Relaxed structures: Cs2NaAsO4

One point defect at a time was put into Cs2NaAsO4: Na vacancy; As vacancy. The perfect cell has 32 atoms. Its lattice was held, and the atoms relaxed.

Cs2NaAsO4 (P21/m), relaxed in PBEsol (VASP):
{"group": "P2_1/m", "cell": {"a": 6.061, "b": 6.146, "c": 8.221, "beta": 92.46}, "sites": [["As", "2e", 0.2124, 0.25, 0.757], ["Cs", "2e", 0.1608, 0.25, 0.1864], ["Cs", "2e", 0.2995, 0.75, 0.5082], ["Na", "2e", 0.3623, 0.75, 0.0238], ["O", "2e", 0.051, 0.75, 0.1728], ["O", "2e", 0.2017, 0.25, 0.5479], ["O", "4f", 0.3553, 0.0252, 0.8299]]}

A neutral Na vacancy in Cs2NaAsO4 (P21/m), 32-atom cell, spin-polarized, relaxed in PBEsol (VASP):
31
Lattice="-6.0613 6.146 -0.0027 -6.0613 -6.146 -0.0027 5.7047 0 8.2155" pbc="T T T"
Na -3.909 1.512 0.205
Na -9.97 1.561 0.203
O -5.864 -4.663 1.395
Cs -5.59 -1.537 1.366
O -5.864 1.59 1.395
Cs -4.718 4.61 1.428
O -2.292 -3.199 1.45
O -2.292 0.126 1.45
O -8.328 0.216 1.524
O -2.267 2.857 1.527
As -1.396 1.469 2.046
As -7.457 1.604 2.043
O -1.335 1.449 3.762
O -7.396 1.624 3.76
Cs -1.968 -1.537 4.033
Cs -4.422 -4.588 4.113
Cs -4.422 1.515 4.113
Cs -1.941 4.61 4.131
O 1.18 -1.537 4.435
O -5.027 -1.537 4.485
As -5.054 -1.537 6.201
As 1.15 -1.537 6.151
Cs -1.406 -4.4 6.731
O -0.475 -1.537 6.683
Cs -1.406 1.327 6.731
O -4.267 -2.955 6.777
O 1.98 -0.155 6.773
O -4.267 -0.118 6.777
O -4.081 3.228 6.77
O -0.607 4.61 6.794
Na 3.574 -1.537 8.097

A neutral As vacancy in Cs2NaAsO4 (P21/m), 32-atom cell, spin-polarized, relaxed in PBEsol (VASP):
31
Lattice="-6.0613 6.146 -0.0027 -6.0613 -6.146 -0.0027 5.7047 0 8.2155" pbc="T T T"
Na -3.824 1.537 0.145
Na -9.568 1.537 0.626
O -7.869 0.053 1.359
O -2.193 0.169 1.393
O -6.195 1.537 1.425
O -2.193 2.904 1.393
O -7.869 3.02 1.359
O -5.775 -4.61 1.541
Cs -5.313 -1.407 1.506
Cs -5.313 4.48 1.506
As -1.366 1.537 2.047
O -7.66 1.537 2.903
O -1.458 1.537 3.759
Cs -1.988 -1.638 3.949
Cs -1.988 4.711 3.949
Cs -4.484 1.537 4.089
Cs -4.471 -4.61 4.279
O 1.067 -1.606 4.518
O -4.994 -1.467 4.516
As 0.985 -1.574 6.236
As -5.076 -1.499 6.233
O -0.663 -1.576 6.727
O -0.663 4.649 6.727
O -4.278 -2.903 6.842
O 1.783 -0.17 6.845
Cs -1.376 1.537 6.82
Cs -0.926 -4.61 6.905
O 1.791 -2.942 6.914
O -4.27 -0.131 6.912
Na -2.582 -1.583 7.972
Na 3.479 -1.49 7.974
